Relaxed structures: Sr3Pd4Bi2Sb2

One point defect at a time was put into Sr3Pd4Bi2Sb2: Pd vacancy (3-fold site); Pd vacancy (8-fold site). The perfect cell has 44 atoms. Its lattice was held, and the atoms relaxed.

Sr3Pd4Bi2Sb2 (P-3m1), relaxed in PBEsol:
{"group": "P-3m1", "cell": {"a": 4.754, "c": 13.911}, "sites": [["Bi", "2d", "1/3", "2/3", 0.4255], ["Pd", "2d", "1/3", "2/3", 0.14], ["Pd", "2d", "1/3", "2/3", 0.6241], ["Sb", "2d", "1/3", "2/3", 0.8433], ["Sr", "1a", 0, 0, 0], ["Sr", "2c", 0, 0, 0.2752]]}

A neutral Pd vacancy (3-fold site) in Sr3Pd4Bi2Sb2 (P-3m1), 44-atom cell, relaxed in PBEsol:
{"group": "P3m1", "cell": {"a": 9.509, "c": 13.911}, "sites": [["Bi", "1a", 0, 0, 0.4277], ["Bi", "1c", "2/3", "1/3", 0.5728], ["Bi", "3d", 0.1669, 0.3338, 0.5747], ["Bi", "3d", 0.5011, 0.0022, 0.4242], ["Pd", "1a", 0, 0, 0.6251], ["Pd", "1c", "2/3", "1/3", 0.3732], ["Pd", "1c", "2/3", "1/3", 0.8602], ["Pd", "3d", 0.1656, 0.3311, 0.3758], ["Pd", "3d", 0.1661, 0.3322, 0.8614], ["Pd", "3d", 0.5002, 0.0004, 0.6232], ["Pd", "3d", 0.5006, 0.0013, 0.1407], ["Sb", "1a", 0, 0, 0.8434], ["Sb", "1c", "2/3", "1/3", 0.158], ["Sb", "3d", 0.0004, 0.5002, 0.8434], ["Sb", "3d", 0.1721, 0.3443, 0.1571], ["Sr", "1b", "1/3", "2/3", 0.2817], ["Sr", "1b", "1/3", "2/3", 0.7248], ["Sr", "1b", "1/3", "2/3", 0.9998], ["Sr", "3d", 0.3289, 0.1644, 0.2739], ["Sr", "3d", 0.334, 0.167, 0.7246], ["Sr", "3d", 0.3355, 0.1677, 0.9987]]}

A neutral Pd vacancy (8-fold site) in Sr3Pd4Bi2Sb2 (P-3m1), 44-atom cell, relaxed in PBEsol:
{"group": "P3m1", "cell": {"a": 9.509, "c": 13.911}, "sites": [["Bi", "1a", 0, 0, 0.4382], ["Bi", "1c", "2/3", "1/3", 0.5843], ["Bi", "3d", 0.1709, 0.3417, 0.5697], ["Bi", "3d", 0.503, 0.0059, 0.4258], ["Pd", "1a", 0, 0, 0.1021], ["Pd", "1c", "2/3", "1/3", 0.3763], ["Pd", "1c", "2/3", "1/3", 0.8424], ["Pd", "3d", 0.0001, 0.5001, 0.1427], ["Pd", "3d", 0.1662, 0.3324, 0.864], ["Pd", "3d", 0.1681, 0.3362, 0.3731], ["Pd", "3d", 0.5013, 0.0026, 0.6266], ["Sb", "1a", 0, 0, 0.8938], ["Sb", "1c", "2/3", "1/3", 0.1676], ["Sb", "3d", 0.1659, 0.3319, 0.1527], ["Sb", "3d", 0.5016, 0.0032, 0.8353], ["Sr", "1b", "1/3", "2/3", 0.2746], ["Sr", "1b", "1/3", "2/3", 0.724], ["Sr", "1b", "1/3", "2/3", 0.9973], ["Sr", "3d", 0.2973, 0.1487, 0.7257], ["Sr", "3d", 0.3224, 0.1612, 0.2753], ["Sr", "3d", 0.3604, 0.1802, 0.0009]]}
